Relaxed structures: TiHf4NbC6

In TiHf4NbC6, one Hf atom in 16 (site 1 of 4) was replaced by V, Zr or W. All runs used one cell of 48 atoms, in which the atoms and the lattice relaxed.

TiHf4NbC6 (P3m1), relaxed in r2SCAN+SOC:
{"group": "P3m1", "cell": {"a": 3.228, "c": 15.787}, "sites": [["C", "1a", 0, 0, 0.2572], ["C", "1a", 0, 0, 0.7447], ["C", "1b", "1/3", "2/3", 0.4128], ["C", "1b", "1/3", "2/3", 0.9154], ["C", "1c", "2/3", "1/3", 0.0865], ["C", "1c", "2/3", "1/3", 0.5832], ["Hf", "1a", 0, 0, 0.0021], ["Hf", "1a", 0, 0, 0.496], ["Hf", "1b", "1/3", "2/3", 0.1724], ["Hf", "1c", "2/3", "1/3", 0.8316], ["Nb", "1b", "1/3", "2/3", 0.6637], ["Ti", "1c", "2/3", "1/3", 0.3344]]}

TiHf4NbC6 (P3m1), relaxed in HSE06:
{"group": "P3m1", "cell": {"a": 3.222, "c": 15.769}, "sites": [["C", "1a", 0, 0, 0.0849], ["C", "1a", 0, 0, 0.5876], ["C", "1b", "1/3", "2/3", 0.4163], ["C", "1b", "1/3", "2/3", 0.9133], ["C", "1c", "2/3", "1/3", 0.2563], ["C", "1c", "2/3", "1/3", 0.7418], ["Hf", "1a", 0, 0, 0.8272], ["Hf", "1b", "1/3", "2/3", 0.1687], ["Hf", "1c", "2/3", "1/3", 0.5039], ["Hf", "1c", "2/3", "1/3", 0.998], ["Nb", "1a", 0, 0, 0.3365], ["Ti", "1b", "1/3", "2/3", 0.6654]]}

V substituting for Hf (site 1 of 4) in TiHf4NbC6 (P3m1), 1 in 16, relaxed in r2SCAN:
{"group": "P3m1", "cell": {"a": 6.431, "c": 15.735}, "sites": [["C", "1a", 0, 0, 0.2559], ["C", "1a", 0, 0, 0.7463], ["C", "1b", "1/3", "2/3", 0.0857], ["C", "1b", "1/3", "2/3", "7/12"], ["C", "1c", "2/3", "1/3", 0.4118], ["C", "1c", "2/3", "1/3", 0.9166], ["C", "3d", 0.0005, 0.5003, 0.7461], ["C", "3d", 0.1631, 0.3262, 0.9185], ["C", "3d", 0.1666, 0.3333, 0.412], ["C", "3d", 0.3221, 0.1611, 0.0832], ["C", "3d", 0.3334, 0.1667, 0.5837], ["C", "3d", 0.5004, 0.0009, 0.2557], ["Hf", "1a", 0, 0, 0.4958], ["Hf", "1b", "1/3", "2/3", 0.8334], ["Hf", "1c", "2/3", "1/3", 0.1703], ["Hf", "3d", 0.0003, 0.5001, 0.4962], ["Hf", "3d", 0.0007, 0.5004, 0.0015], ["Hf", "3d", 0.1661, 0.3322, 0.1712], ["Hf", "3d", 0.3315, 0.1658, 0.833], ["Nb", "1c", "2/3", "1/3", 0.6646], ["Nb", "3d", 0.1666, 0.3333, 0.6645], ["Ti", "1b", "1/3", "2/3", 0.3334], ["Ti", "3d", 0.334, 0.167, 0.3337], ["V", "1a", 0, 0, 0.0049]]}

V substituting for Hf (site 1 of 4) in TiHf4NbC6 (P3m1), 1 in 16, relaxed in PBEsol:
{"group": "P3m1", "cell": {"a": 6.385, "c": 15.616}, "sites": [["C", "1a", 0, 0, 0.2563], ["C", "1a", 0, 0, 0.746], ["C", "1b", "1/3", "2/3", 0.0859], ["C", "1b", "1/3", "2/3", 0.5834], ["C", "1c", "2/3", "1/3", 0.4113], ["C", "1c", "2/3", "1/3", 0.9166], ["C", "3d", 0.0005, 0.5003, 0.746], ["C", "3d", 0.1625, 0.325, 0.9189], ["C", "3d", 0.1666, 0.3333, 0.4115], ["C", "3d", 0.3221, 0.1611, 0.0833], ["C", "3d", 0.3333, 0.1667, 0.5836], ["C", "3d", 0.5004, 0.0008, 0.2561], ["Hf", "1a", 0, 0, 0.4959], ["Hf", "1b", "1/3", "2/3", 0.8336], ["Hf", "1c", "2/3", "1/3", 0.1701], ["Hf", "3d", 0.0003, 0.5001, 0.4962], ["Hf", "3d", 0.0005, 0.5002, 0.0017], ["Hf", "3d", 0.1661, 0.3321, 0.1714], ["Hf", "3d", 0.3317, 0.1659, 0.8327], ["Nb", "1c", "2/3", "1/3", 0.6645], ["Nb", "3d", 0.1667, 0.3333, 0.6644], ["Ti", "1b", "1/3", "2/3", 0.3335], ["Ti", "3d", 0.334, 0.167, 0.3338], ["V", "1a", 0, 0, 0.004]]}

V substituting for Hf (site 1 of 4) in TiHf4NbC6 (P3m1), 1 in 16, relaxed in r2SCAN+SOC:
{"group": "P3m1", "cell": {"a": 6.427, "c": 15.727}, "sites": [["C", "1a", 0, 0, 0.2557], ["C", "1a", 0, 0, 0.7464], ["C", "1b", "1/3", "2/3", 0.0856], ["C", "1b", "1/3", "2/3", 0.5833], ["C", "1c", "2/3", "1/3", 0.4118], ["C", "1c", "2/3", "1/3", 0.9166], ["C", "3d", 0.0005, 0.5002, 0.7463], ["C", "3d", 0.1631, 0.3262, 0.9186], ["C", "3d", 0.1666, 0.3332, 0.412], ["C", "3d", 0.3223, 0.1611, 0.0832], ["C", "3d", 0.3334, 0.1667, 0.5836], ["C", "3d", 0.5004, 0.0009, 0.2556], ["Hf", "1a", 0, 0, 0.4958], ["Hf", "1b", "1/3", "2/3", 0.8334], ["Hf", "1c", "2/3", "1/3", 0.1702], ["Hf", "3d", 0.0003, 0.5001, 0.4963], ["Hf", "3d", 0.0007, 0.5004, 0.0015], ["Hf", "3d", 0.1661, 0.3322, 0.1712], ["Hf", "3d", 0.3315, 0.1658, 0.833], ["Nb", "1c", "2/3", "1/3", 0.6647], ["Nb", "3d", 0.1666, 0.3333, 0.6645], ["Ti", "1b", "1/3", "2/3", 0.3334], ["Ti", "3d", 0.334, 0.167, 0.3337], ["V", "1a", 0, 0, 0.0048]]}

V substituting for Hf (site 1 of 4) in TiHf4NbC6 (P3m1), 1 in 16, relaxed in HSE06:
{"group": "P3m1", "cell": {"a": 6.414, "c": 15.703}, "sites": [["C", "1a", 0, 0, 0.2568], ["C", "1a", 0, 0, 0.7455], ["C", "1b", "1/3", "2/3", 0.0859], ["C", "1b", "1/3", "2/3", 0.5838], ["C", "1c", "2/3", "1/3", 0.4113], ["C", "1c", "2/3", "1/3", 0.9163], ["C", "3d", 0.0006, 0.5003, 0.7454], ["C", "3d", 0.1626, 0.3252, 0.9187], ["C", "3d", 0.1667, 0.3334, 0.4115], ["C", "3d", 0.3195, 0.1598, 0.0827], ["C", "3d", 0.3335, 0.1667, 0.5841], ["C", "3d", 0.5007, 0.0013, 0.2563], ["Hf", "1a", 0, 0, 0.496], ["Hf", "1b", "1/3", "2/3", 0.8331], ["Hf", "1c", "2/3", "1/3", 0.1705], ["Hf", "3d", 0.0003, 0.5001, 0.4964], ["Hf", "3d", 0.001, 0.5005, 0.0013], ["Hf", "3d", 0.1662, 0.3324, 0.1716], ["Hf", "3d", 0.3314, 0.1657, 0.8326], ["Nb", "1c", "2/3", "1/3", 0.6644], ["Nb", "3d", 0.1667, 0.3333, 0.6643], ["Ti", "1b", "1/3", "2/3", 0.3338], ["Ti", "3d", 0.334, 0.167, 0.334], ["V", "1a", 0, 0, 0.0059]]}

Zr substituting for Hf (site 1 of 4) in TiHf4NbC6 (P3m1), 1 in 16, relaxed in r2SCAN:
{"group": "P3m1", "cell": {"a": 6.463, "c": 15.805}, "sites": [["C", "1a", 0, 0, 0.2575], ["C", "1a", 0, 0, 0.7444], ["C", "1b", "1/3", "2/3", 0.0866], ["C", "1b", "1/3", "2/3", 0.5832], ["C", "1c", "2/3", "1/3", 0.4128], ["C", "1c", "2/3", "1/3", 0.9153], ["C", "3d", 0.0002, 0.5001, 0.2576], ["C", "3d", 0.1666, 0.3333, 0.4128], ["C", "3d", 0.1675, 0.335, 0.9147], ["C", "3d", 0.3333, 0.1667, 0.5832], ["C", "3d", 0.3351, 0.1676, 0.0872], ["C", "3d", 0.5001, 0.0002, 0.7443], ["Hf", "1a", 0, 0, 0.496], ["Hf", "1b", "1/3", "2/3", 0.831], ["Hf", "1c", "2/3", "1/3", 0.173], ["Hf", "3d", 0, 0.5, 0.496], ["Hf", "3d", 0, 0.5, 0.0021], ["Hf", "3d", 0.1667, 0.3335, 0.1727], ["Hf", "3d", 0.3335, 0.1667, 0.8313], ["Nb", "1c", "2/3", "1/3", 0.6636], ["Nb", "3d", 0.1666, 0.3332, 0.6635], ["Ti", "1b", "1/3", "2/3", 0.3345], ["Ti", "3d", 0.3333, 0.1666, 0.3346], ["Zr", "1a", 0, 0, 0.0021]]}

Zr substituting for Hf (site 1 of 4) in TiHf4NbC6 (P3m1), 1 in 16, relaxed in PBEsol:
{"group": "P3m1", "cell": {"a": 6.416, "c": 15.684}, "sites": [["C", "1a", 0, 0, 0.2579], ["C", "1a", 0, 0, 0.7442], ["C", "1b", "1/3", "2/3", 0.0868], ["C", "1b", "1/3", "2/3", 0.5831], ["C", "1c", "2/3", "1/3", 0.4123], ["C", "1c", "2/3", "1/3", 0.9154], ["C", "3d", 0.0002, 0.5001, 0.258], ["C", "3d", 0.1666, 0.3333, 0.4123], ["C", "3d", 0.1674, 0.3349, 0.9149], ["C", "3d", 0.3333, 0.1667, 0.5831], ["C", "3d", 0.335, 0.1675, 0.0874], ["C", "3d", 0.5001, 0.0002, 0.7441], ["Hf", "1a", 0, 0, 0.4961], ["Hf", "1b", "1/3", "2/3", 0.8307], ["Hf", "1c", "2/3", "1/3", 0.1732], ["Hf", "3d", 0, 0.5, 0.002], ["Hf", "3d", 0, 0.5, 0.4961], ["Hf", "3d", 0.1667, 0.3334, 0.1729], ["Hf", "3d", 0.3334, 0.1667, 0.8311], ["Nb", "1c", "2/3", "1/3", 0.6634], ["Nb", "3d", 0.1666, 0.3333, 0.6633], ["Ti", "1b", "1/3", "2/3", 0.3346], ["Ti", "3d", 0.3333, 0.1666, 0.3347], ["Zr", "1a", 0, 0, 0.0021]]}

Zr substituting for Hf (site 1 of 4) in TiHf4NbC6 (P3m1), 1 in 16, relaxed in r2SCAN+SOC:
{"group": "P3m1", "cell": {"a": 6.459, "c": 15.798}, "sites": [["C", "1a", 0, 0, 0.2573], ["C", "1a", 0, 0, 0.7445], ["C", "1b", "1/3", "2/3", 0.0866], ["C", "1b", "1/3", "2/3", 0.5831], ["C", "1c", "2/3", "1/3", 0.4129], ["C", "1c", "2/3", "1/3", 0.9153], ["C", "3d", 0.0002, 0.5001, 0.2575], ["C", "3d", 0.1666, 0.3333, 0.4129], ["C", "3d", 0.1676, 0.3351, 0.9148], ["C", "3d", 0.3333, 0.1667, 0.5831], ["C", "3d", 0.3352, 0.1676, 0.0872], ["C", "3d", 0.5001, 0.0002, 0.7444], ["Hf", "1a", 0, 0, 0.496], ["Hf", "1b", "1/3", "2/3", 0.8311], ["Hf", "1c", "2/3", "1/3", 0.173], ["Hf", "3d", 0, 0.5, 0.496], ["Hf", "3d", 0, 0.5, 0.0021], ["Hf", "3d", 0.1667, 0.3335, 0.1727], ["Hf", "3d", 0.3335, 0.1667, 0.8314], ["Nb", "1c", "2/3", "1/3", 0.6636], ["Nb", "3d", 0.1666, 0.3332, 0.6635], ["Ti", "1b", "1/3", "2/3", 0.3345], ["Ti", "3d", 0.3333, 0.1666, 0.3345], ["Zr", "1a", 0, 0, 0.0021]]}

Zr substituting for Hf (site 1 of 4) in TiHf4NbC6 (P3m1), 1 in 16, relaxed in HSE06:
{"group": "P3m1", "cell": {"a": 6.447, "c": 15.776}, "sites": [["C", "1a", 0, 0, 0.2583], ["C", "1a", 0, 0, 0.7435], ["C", "1b", "1/3", "2/3", 0.0868], ["C", "1b", "1/3", "2/3", 0.5837], ["C", "1c", "2/3", "1/3", 0.4124], ["C", "1c", "2/3", "1/3", 0.915], ["C", "3d", 0.0001, 0.5001, 0.2584], ["C", "3d", 0.1666, 0.3333, 0.4124], ["C", "3d", 0.1672, 0.3345, 0.9146], ["C", "3d", 0.3333, 0.1667, 0.5837], ["C", "3d", 0.3345, 0.1673, 0.0872], ["C", "3d", 0.5001, 0.0001, 0.7435], ["Hf", "1a", 0, 0, 0.496], ["Hf", "1b", "1/3", "2/3", 0.8308], ["Hf", "1c", "2/3", "1/3", 0.1732], ["Hf", "3d", 0, 0.5, 0.4961], ["Hf", "3d", 0, 0.5, 0.002], ["Hf", "3d", 0.1667, 0.3334, 0.1729], ["Hf", "3d", 0.3334, 0.1667, 0.8311], ["Nb", "1c", "2/3", "1/3", 0.6635], ["Nb", "3d", 0.1666, 0.3333, 0.6634], ["Ti", "1b", "1/3", "2/3", 0.3346], ["Ti", "3d", 0.3332, 0.1666, 0.3347], ["Zr", "1a", 0, 0, 0.002]]}

W substituting for Hf (site 1 of 4) in TiHf4NbC6 (P3m1), 1 in 16, relaxed in r2SCAN:
{"group": "P3m1", "cell": {"a": 6.436, "c": 15.745}, "sites": [["C", "1a", 0, 0, 0.2557], ["C", "1a", 0, 0, 0.7462], ["C", "1b", "1/3", "2/3", 0.0857], ["C", "1b", "1/3", "2/3", 0.5833], ["C", "1c", "2/3", "1/3", 0.4117], ["C", "1c", "2/3", "1/3", 0.9165], ["C", "3d", 0.0006, 0.5003, 0.7461], ["C", "3d", 0.1626, 0.3252, 0.9186], ["C", "3d", 0.1666, 0.3332, 0.412], ["C", "3d", 0.3237, 0.1618, 0.0835], ["C", "3d", 0.3333, 0.1666, 0.5835], ["C", "3d", 0.5003, 0.0006, 0.2558], ["Hf", "1a", 0, 0, 0.4962], ["Hf", "1b", "1/3", "2/3", 0.8328], ["Hf", "1c", "2/3", "1/3", 0.1704], ["Hf", "3d", 0.0002, 0.5001, 0.4966], ["Hf", "3d", 0.0006, 0.5003, 0.0015], ["Hf", "3d", 0.1665, 0.3329, 0.1723], ["Hf", "3d", 0.3328, 0.1664, 0.8316], ["Nb", "1c", "2/3", "1/3", 0.6645], ["Nb", "3d", 0.1668, 0.3335, 0.6643], ["Ti", "1b", "1/3", "2/3", 0.334], ["Ti", "3d", 0.3342, 0.1671, 0.3342], ["W", "1a", 0, 0, 0.0029]]}

W substituting for Hf (site 1 of 4) in TiHf4NbC6 (P3m1), 1 in 16, relaxed in PBEsol:
{"group": "P3m1", "cell": {"a": 6.391, "c": 15.63}, "sites": [["C", "1a", 0, 0, 0.2563], ["C", "1a", 0, 0, 0.7458], ["C", "1b", "1/3", "2/3", 0.0859], ["C", "1b", "1/3", "2/3", 0.5833], ["C", "1c", "2/3", "1/3", 0.4113], ["C", "1c", "2/3", "1/3", 0.9164], ["C", "3d", 0.0006, 0.5003, 0.7457], ["C", "3d", 0.1625, 0.3251, 0.9186], ["C", "3d", 0.1666, 0.3333, 0.4116], ["C", "3d", 0.3239, 0.162, 0.0838], ["C", "3d", 0.3333, 0.1666, 0.5834], ["C", "3d", 0.5003, 0.0006, 0.2564], ["Hf", "1a", 0, 0, 0.4962], ["Hf", "1b", "1/3", "2/3", 0.8329], ["Hf", "1c", "2/3", "1/3", 0.1705], ["Hf", "3d", 0.0002, 0.5001, 0.4965], ["Hf", "3d", 0.0005, 0.5002, 0.0017], ["Hf", "3d", 0.1664, 0.3329, 0.1725], ["Hf", "3d", 0.3329, 0.1664, 0.8314], ["Nb", "1c", "2/3", "1/3", 0.6643], ["Nb", "3d", 0.1668, 0.3335, 0.6642], ["Ti", "1b", "1/3", "2/3", 0.3341], ["Ti", "3d", 0.3342, 0.1671, 0.3343], ["W", "1a", 0, 0, 0.0026]]}

W substituting for Hf (site 1 of 4) in TiHf4NbC6 (P3m1), 1 in 16, relaxed in r2SCAN+SOC:
{"group": "P3m1", "cell": {"a": 6.432, "c": 15.738}, "sites": [["C", "1a", 0, 0, 0.2556], ["C", "1a", 0, 0, 0.7463], ["C", "1b", "1/3", "2/3", 0.0856], ["C", "1b", "1/3", "2/3", 0.5833], ["C", "1c", "2/3", "1/3", 0.4117], ["C", "1c", "2/3", "1/3", 0.9165], ["C", "3d", 0.0006, 0.5003, 0.7462], ["C", "3d", 0.1627, 0.3253, 0.9186], ["C", "3d", 0.1666, 0.3332, 0.4121], ["C", "3d", 0.3238, 0.1619, 0.0835], ["C", "3d", 0.3333, 0.1667, 0.5834], ["C", "3d", 0.5003, 0.0006, 0.2557], ["Hf", "1a", 0, 0, 0.4962], ["Hf", "1b", "1/3", "2/3", 0.8329], ["Hf", "1c", "2/3", "1/3", 0.1703], ["Hf", "3d", 0.0002, 0.5001, 0.4966], ["Hf", "3d", 0.0006, 0.5003, 0.0015], ["Hf", "3d", 0.1665, 0.3329, 0.1722], ["Hf", "3d", 0.3328, 0.1664, 0.8316], ["Nb", "1c", "2/3", "1/3", 0.6646], ["Nb", "3d", 0.1668, 0.3335, 0.6644], ["Ti", "1b", "1/3", "2/3", 0.3339], ["Ti", "3d", 0.3342, 0.1671, 0.3342], ["W", "1a", 0, 0, 0.0029]]}

W substituting for Hf (site 1 of 4) in TiHf4NbC6 (P3m1), 1 in 16, relaxed in HSE06:
{"group": "P3m1", "cell": {"a": 6.419, "c": 15.714}, "sites": [["C", "1a", 0, 0, 0.2565], ["C", "1a", 0, 0, 0.7454], ["C", "1b", "1/3", "2/3", 0.0859], ["C", "1b", "1/3", "2/3", 0.5838], ["C", "1c", "2/3", "1/3", 0.4113], ["C", "1c", "2/3", "1/3", 0.9162], ["C", "3d", 0.0007, 0.5004, 0.7453], ["C", "3d", 0.1623, 0.3245, 0.9186], ["C", "3d", 0.1666, 0.3332, 0.4116], ["C", "3d", 0.3228, 0.1614, 0.0834], ["C", "3d", 0.3333, 0.1667, 0.5839], ["C", "3d", 0.5004, 0.0007, 0.2566], ["Hf", "1a", 0, 0, 0.4963], ["Hf", "1b", "1/3", "2/3", 0.8327], ["Hf", "1c", "2/3", "1/3", 0.1704], ["Hf", "3d", 0.0003, 0.5001, 0.4968], ["Hf", "3d", 0.0006, 0.5003, 0.0014], ["Hf", "3d", 0.1665, 0.3329, 0.1725], ["Hf", "3d", 0.3327, 0.1664, 0.8312], ["Nb", "1c", "2/3", "1/3", 0.6644], ["Nb", "3d", 0.1668, 0.3335, 0.6642], ["Ti", "1b", "1/3", "2/3", 0.3342], ["Ti", "3d", 0.3343, 0.1671, 0.3345], ["W", "1a", 0, 0, 0.0029]]}
